Fe2AlS2 (I4/mmm)

This crystal was derived from Fe2TlS2 (I4/mmm) by replacing Tl by Al.

Structure relaxed by r2SCAN in the program VASP. Also run on that structure: the hybrid HSE06 (VASP). Relaxed separately: PBEsol (Quantum ESPRESSO).

Computing times, on virtual CPUs of a shared Intel Xeon server
Method | k-points | One run
r2SCAN (VASP) | 10×10×10 | not given
r2SCAN (GPAW) | 10×10×10 | 4.5 min on 8 CPUs
PBEsol (Quantum ESPRESSO) | 10×10×10 | not given
SCAN (VASP) | 10×10×10 | not given
MS-PBEl (VASP) | 10×10×10 | not given
HSE06 (VASP) | 8×8×8 | not given
RPA@r2SCAN (VASP) | n/a | not given
PBEsol+DMFT (w2dynamics) | 12×12×12 | not given
One run is the wall time to compute the 5-atom cell from scratch, at fixed geometry with those k-points, plus any analysis of its bands, orbitals and charges, which differs between methods. HSE06 (VASP) takes its exact exchange from every second k-point along each axis. The RPA's time for a cell covers about twenty starts of its program, on the primitive cell and several k-meshes, which count as one run. DMFT's k-points and times are for primitive cells, which can have fewer atoms, and one run covers its bands and all the iterations of its loop.

A machine-learned potential finds that this structure, once disturbed, distorts and gains at least 175 meV per atom. The properties listed below are for a state with no moment on Fe. The formation energy's elemental references include the S8 molecule. HSE06 tends to make a metal's bands too wide and its moments too large, so a GGA is often nearer to measurement. The density of states is a broadened average over interpolated bands, and can be 20% or more from the value at the Fermi level itself.

The crystal is tetragonal (I4/mmm). Its primitive cell in POSCAR format:
Fe2AlS2
1.0
0 -3.615 0
-3.615 0 0
1.8075 -1.8075 -6.1542
S Fe Al
2 2 1
Direct
0.3455 0.6545 0.3089
0.6545 0.3455 0.6911
0.75 0.75 0.5
0.25 0.25 0.5
0 0 0

At 0 K, the machine-learned potential PET-OMat-S finds it unstable, with imaginary vibration at the zone centre (down to 127i cm⁻¹). In r2SCAN it is unstable against its elements. The RPA's numerical error is about 5 meV per atom in a crystal with a clear gap and 15 in one without, or at times three times that, so it doesn't resolve smaller differences. Its formation energies count from magnetic elements whose own energies can be 0.1 to 0.2 eV per atom off. In RPA@r2SCAN (VASP), at the r2SCAN geometry, this crystal's formation energy from the elements is −0.177 eV/atom.

Property | Method and value
Formation energy (eV/atom) | r2SCAN gives 0.030, PBEsol gives −0.295
Volume per atom (Å³) | r2SCAN gives 16.08, PBEsol gives 15.16
Density of states at E_F (states/eV per atom) | r2SCAN gives 0.30, HSE06 gives 0.18, PBEsol gives 0.30

It has no band gap in r2SCAN, and the states at the Fermi level are mainly Fe d. It has none in HSE06 either. Dynamical mean-field theory (PBEsol+DMFT in w2dynamics; U = 6.6 eV and J = 0.82 eV on Fe d; a static U of 3 eV on S p) describes the paramagnet at 600 K. Such results depend on U and J, and some true Mott insulators stay metals. The paramagnet is a Fermi liquid. It has a mass enhancement of 1.3 and no large unscreened d moment.